Relaxed structures: Ga2Al3P2Sb3

In Ga2Al3P2Sb3 at 1.5 GPa, every P atom was replaced by N or As. Each began in the structure of Ga2Al3P2Sb3, and the atoms and the lattice relaxed at 1.5 GPa within its symmetry.

Ga2Al3P2Sb3 (R3m), at 1.5 GPa, relaxed in AM05 (VASP):
{"group": "R3m", "cell": {"a": 4.115, "c": 50.766}, "sites": [["Al", "3a", 0, 0, 0.2024], ["Al", "3a", 0, 0, 0.4051], ["Al", "3a", 0, 0, 0.9996], ["Ga", "3a", 0, 0, 0.5949], ["Ga", "3a", 0, 0, 0.7975], ["P", "3a", 0, 0, 0.5485], ["P", "3a", 0, 0, 0.7512], ["Sb", "3a", 0, 0, 0.1502], ["Sb", "3a", 0, 0, 0.3529], ["Sb", "3a", 0, 0, 0.9476]]}

Ga2Al3P2Sb3 (R3m), at 1.5 GPa, relaxed in r2SCAN-L (VASP):
{"group": "R3m", "cell": {"a": 4.113, "c": 50.788}, "sites": [["Al", "3a", 0, 0, 0.0003], ["Al", "3a", 0, 0, 0.5952], ["Al", "3a", 0, 0, 0.7976], ["Ga", "3a", 0, 0, 0.2024], ["Ga", "3a", 0, 0, 0.405], ["P", "3a", 0, 0, 0.2489], ["P", "3a", 0, 0, 0.4515], ["Sb", "3a", 0, 0, 0.0522], ["Sb", "3a", 0, 0, 0.6472], ["Sb", "3a", 0, 0, 0.8496]]}

Ga2Al3P2Sb3 (R3m), at 1.5 GPa, relaxed in HSE12s (our DFT code):
{"group": "R3m", "cell": {"a": 4.118, "c": 50.768}, "sites": [["Al", "3a", 0, 0, 0.2023], ["Al", "3a", 0, 0, 0.4048], ["Al", "3a", 0, 0, 0.9997], ["Ga", "3a", 0, 0, 0.5951], ["Ga", "3a", 0, 0, 0.7975], ["P", "3a", 0, 0, 0.5486], ["P", "3a", 0, 0, 0.7511], ["Sb", "3a", 0, 0, 0.1503], ["Sb", "3a", 0, 0, 0.3527], ["Sb", "3a", 0, 0, 0.9478]]}

Ga2Al3P2Sb3 (R3m), at 1.5 GPa, relaxed in optB88-vdW (CP2K):
{"group": "R3m", "cell": {"a": 4.159, "c": 51.286}, "sites": [["Al", "3a", 0, 0, 0.2024], ["Al", "3a", 0, 0, 0.4047], ["Al", "3a", 0, 0, 0.9999], ["Ga", "3a", 0, 0, 0.5952], ["Ga", "3a", 0, 0, 0.7974], ["P", "3a", 0, 0, 0.5485], ["P", "3a", 0, 0, 0.7508], ["Sb", "3a", 0, 0, 0.1503], ["Sb", "3a", 0, 0, 0.3527], ["Sb", "3a", 0, 0, 0.9481]]}

Ga2Al3As2Sb3 (R3m), at 1.5 GPa, relaxed in HSE06 (our DFT code):
{"group": "R3m", "cell": {"a": 4.183, "c": 51.408}, "sites": [["Al", "3a", 0, 0, 0.0002], ["Al", "3a", 0, 0, 0.5966], ["Al", "3a", 0, 0, 0.7983], ["As", "3a", 0, 0, 0.2493], ["As", "3a", 0, 0, 0.451], ["Ga", "3a", 0, 0, 0.2016], ["Ga", "3a", 0, 0, 0.4033], ["Sb", "3a", 0, 0, 0.0516], ["Sb", "3a", 0, 0, 0.6481], ["Sb", "3a", 0, 0, 0.8499]]}

Ga2Al3As2Sb3 (R3m), at 1.5 GPa, relaxed in PBEsol (our DFT code):
{"group": "R3m", "cell": {"a": 4.171, "c": 51.233}, "sites": [["Al", "3a", 0, 0, 0.0003], ["Al", "3a", 0, 0, 0.5965], ["Al", "3a", 0, 0, 0.7983], ["As", "3a", 0, 0, 0.2492], ["As", "3a", 0, 0, 0.4511], ["Ga", "3a", 0, 0, 0.2016], ["Ga", "3a", 0, 0, 0.4034], ["Sb", "3a", 0, 0, 0.0517], ["Sb", "3a", 0, 0, 0.648], ["Sb", "3a", 0, 0, 0.8499]]}

Ga2Al3As2Sb3 (R3m), at 1.5 GPa, relaxed in r2SCAN (our DFT code):
{"group": "R3m", "cell": {"a": 4.182, "c": 51.386}, "sites": [["Al", "3a", 0, 0, 0.0002], ["Al", "3a", 0, 0, 0.5965], ["Al", "3a", 0, 0, 0.7983], ["As", "3a", 0, 0, 0.2492], ["As", "3a", 0, 0, 0.451], ["Ga", "3a", 0, 0, 0.2016], ["Ga", "3a", 0, 0, 0.4034], ["Sb", "3a", 0, 0, 0.0517], ["Sb", "3a", 0, 0, 0.6481], ["Sb", "3a", 0, 0, 0.8499]]}

Ga2Al3As2Sb3 (R3m), at 1.5 GPa, relaxed in AM05 (VASP):
{"group": "R3m", "cell": {"a": 4.181, "c": 51.38}, "sites": [["Al", "3a", 0, 0, 0.0003], ["Al", "3a", 0, 0, 0.5964], ["Al", "3a", 0, 0, 0.7983], ["As", "3a", 0, 0, 0.2492], ["As", "3a", 0, 0, 0.451], ["Ga", "3a", 0, 0, 0.2016], ["Ga", "3a", 0, 0, 0.4034], ["Sb", "3a", 0, 0, 0.0518], ["Sb", "3a", 0, 0, 0.648], ["Sb", "3a", 0, 0, 0.8499]]}

Ga2Al3As2Sb3 (R3m), at 1.5 GPa, relaxed in r2SCAN-L (VASP):
{"group": "R3m", "cell": {"a": 4.18, "c": 51.431}, "sites": [["Al", "3a", 0, 0, 0.0001], ["Al", "3a", 0, 0, 0.5966], ["Al", "3a", 0, 0, 0.7983], ["As", "3a", 0, 0, 0.2494], ["As", "3a", 0, 0, 0.4511], ["Ga", "3a", 0, 0, 0.2017], ["Ga", "3a", 0, 0, 0.4034], ["Sb", "3a", 0, 0, 0.0515], ["Sb", "3a", 0, 0, 0.648], ["Sb", "3a", 0, 0, 0.8498]]}

Ga2Al3As2Sb3 (R3m), at 1.5 GPa, relaxed in r2SCAN+SOC (our DFT code):
{"group": "R3m", "cell": {"a": 4.181, "c": 51.383}, "sites": [["Al", "3a", 0, 0, 0.2017], ["Al", "3a", 0, 0, 0.4035], ["Al", "3a", 0, 0, 0.9998], ["As", "3a", 0, 0, 0.549], ["As", "3a", 0, 0, 0.7508], ["Ga", "3a", 0, 0, 0.5966], ["Ga", "3a", 0, 0, 0.7984], ["Sb", "3a", 0, 0, 0.1501], ["Sb", "3a", 0, 0, 0.3519], ["Sb", "3a", 0, 0, 0.9483]]}

Ga2Al3As2Sb3 (R3m), at 1.5 GPa, relaxed in HSE12s (our DFT code):
{"group": "R3m", "cell": {"a": 4.181, "c": 51.366}, "sites": [["Al", "3a", 0, 0, 0.0002], ["Al", "3a", 0, 0, 0.5966], ["Al", "3a", 0, 0, 0.7984], ["As", "3a", 0, 0, 0.2493], ["As", "3a", 0, 0, 0.451], ["Ga", "3a", 0, 0, 0.2016], ["Ga", "3a", 0, 0, 0.4033], ["Sb", "3a", 0, 0, 0.0516], ["Sb", "3a", 0, 0, 0.6481], ["Sb", "3a", 0, 0, 0.8499]]}

Ga2Al3As2Sb3 (R3m), at 1.5 GPa, relaxed in optB88-vdW (CP2K):
{"group": "R3m", "cell": {"a": 4.232, "c": 51.928}, "sites": [["Al", "3a", 0, 0, 0.0001], ["Al", "3a", 0, 0, 0.5968], ["Al", "3a", 0, 0, 0.7984], ["As", "3a", 0, 0, 0.2495], ["As", "3a", 0, 0, 0.4512], ["Ga", "3a", 0, 0, 0.2015], ["Ga", "3a", 0, 0, 0.4031], ["Sb", "3a", 0, 0, 0.0513], ["Sb", "3a", 0, 0, 0.6483], ["Sb", "3a", 0, 0, 0.8497]]}
